Crystal record: MnFe6Pt (Cmmm)

The starting structure is that of MnFe3 (P4/mmm), with 1/2 of the Mn replaced by Pt in one ordered arrangement.

The geometry is from PBE (VASP, 500 eV cutoff) under symmetry constraints. Single-point runs followed with r2SCAN (VASP). Values from the machine-learned potential PET-OMat-S follow a separate relaxation.

Computing times, on virtual CPUs of a shared server
Method | k-points | One run
PBE (VASP) | 8×8×14 | 4.6 min on 12 CPUs
r2SCAN (VASP) | 8×8×14 | 7.4 min on 16 CPUs
PET-OMat-S | n/a | under 1 s on 1 CPU
One run is the wall time to compute the 8-atom cell from scratch, at fixed geometry with those k-points, plus any analysis of its bands, orbitals and charges, which differs between methods.

The formation energy's elemental references include antiferromagnetic fcc Mn. Bulk MnFe6Pt was computed with parallel spins. At its relaxed geometry under PBE, one antiparallel start ends about 340 meV per magnetic atom higher, and no other order was tried.

The crystal is orthorhombic (Cmmm). Its primitive cell in JSON:
{"lattice_angstrom": [[2.9124, -5.7976, 0.0], [2.9124, 5.7976, 0.0], [0.0, 0.0, 2.8938]], "species": ["Mn", "Fe", "Fe", "Fe", "Fe", "Fe", "Fe", "Pt"], "fractional": [[0.0, 0.0, 0.5], [0.3667, 0.1064, 0.0], [0.1064, 0.3667, 0.0], [0.2529, 0.7471, 0.5], [0.8936, 0.6333, 0.0], [0.6333, 0.8936, 0.0], [0.7471, 0.2529, 0.5], [0.5, 0.5, 0.5]]}

Method | Formation energy (eV/atom) | Spin moment per atom (μB) | Volume per atom (Å³) | Bulk modulus (GPa)
PBE | 0.001 | 2.17 | 12.22 | n/a
PET-OMat-S | −0.002 | n/a | 12.07 | 158
r2SCAN | n/a | 2.54 | n/a | n/a

It has no band gap in PBE, and the states at the Fermi level are mainly Fe d and Mn d.

At 0 K, PET-OMat-S finds no imaginary vibration in a supercell of 16 atoms.